Relaxed structures: VSSe

In VSSe, every V atom was replaced by Ti, Sn or Re. Each began in the structure of VSSe, and the atoms and the lattice relaxed within its symmetry.

TiSSe (Cm), relaxed in r2SCAN+D3(BJ) (VASP):
{"group": "Cm", "cell": {"a": 12.475, "b": 3.404, "c": 5.887, "beta": 97.23}, "sites": [["S", "2a", 0.1159, 0.5, 0.8652], ["S", "2a", 0.3841, 0.5, 0.3024], ["Se", "2a", 0.1339, 0, 0.3682], ["Se", "2a", 0.366, 0, 0.7975], ["Ti", "2a", 0.0014, 0, 0.6672], ["Ti", "2a", 0.4977, 0, 0.1659]]}

TiSSe (Cm), relaxed in rev-vdW-DF2 (VASP):
{"group": "Cm", "cell": {"a": 12.346, "b": 3.4, "c": 5.879, "beta": 97.01}, "sites": [["S", "2a", 0.1178, 0.5, 0.8645], ["S", "2a", 0.3823, 0.5, 0.3037], ["Se", "2a", 0.1367, 0, 0.3672], ["Se", "2a", 0.3633, 0, 0.7979], ["Ti", "2a", 0.0022, 0, 0.6675], ["Ti", "2a", 0.4967, 0, 0.1655]]}

SnSSe (C2/m), relaxed in r2SCAN+D3(BJ) (VASP):
{"group": "C2/m", "cell": {"a": 13.765, "b": 3.746, "c": 6.472, "beta": 117.56}, "sites": [["S", "4i", 0.1323, 0.5, 0.3], ["Se", "4i", 0.1189, 0, 0.7891], ["Sn", "4i", 0.2493, 0.5, 0.7458]]}

SnSSe (C2/m), relaxed in rev-vdW-DF2 (VASP):
{"group": "C2/m", "cell": {"a": 13.622, "b": 3.78, "c": 6.53, "beta": 118.38}, "sites": [["S", "4i", 0.1287, 0.5, 0.2951], ["Se", "4i", 0.1141, 0, 0.7842], ["Sn", "4i", 0.2488, 0.5, 0.7453]]}

ReSSe (Cm), relaxed in rev-vdW-DF2 (VASP):
{"group": "Cm", "cell": {"a": 13.141, "b": 3.084, "c": 5.79, "beta": 99.97}, "sites": [["Re", "2a", 0.4997, 0, 0.2019], ["Re", "2a", 0.4999, 0.5, 0.617], ["S", "2a", 0.1041, 0.5, 0.8846], ["S", "2a", 0.3708, 0.5, 0.2763], ["Se", "2a", 0.146, 0, 0.3893], ["Se", "2a", 0.3786, 0, 0.7971]]}

TiSSe (Cm), held on the lattice of VSSe, relaxed in r2SCAN+D3(BJ) (VASP):
{"group": "Cm", "cell": {"a": 12.511, "b": 3.248, "c": 5.613, "beta": 96.94}, "sites": [["S", "2a", 0.1185, 0.5, 0.8652], ["S", "2a", 0.3814, 0.5, 0.301], ["Se", "2a", 0.1366, 0, 0.3698], ["Se", "2a", 0.3634, 0, 0.7976], ["Ti", "2a", 0.0006, 0, 0.6667], ["Ti", "2a", 0.4986, 0, 0.1661]]}

TiSSe (Cm), held on the lattice of VSSe, relaxed in rev-vdW-DF2 (VASP):
{"group": "Cm", "cell": {"a": 12.234, "b": 3.242, "c": 5.594, "beta": 96.57}, "sites": [["S", "2a", 0.1222, 0, 0.6973], ["S", "2a", 0.3779, 0, 0.1354], ["Se", "2a", 0.1413, 0.5, 0.2009], ["Se", "2a", 0.3586, 0.5, 0.6314], ["Ti", "2a", 0.0034, 0.5, 0.8351], ["Ti", "2a", 0.4977, 0.5, 0.3336]]}
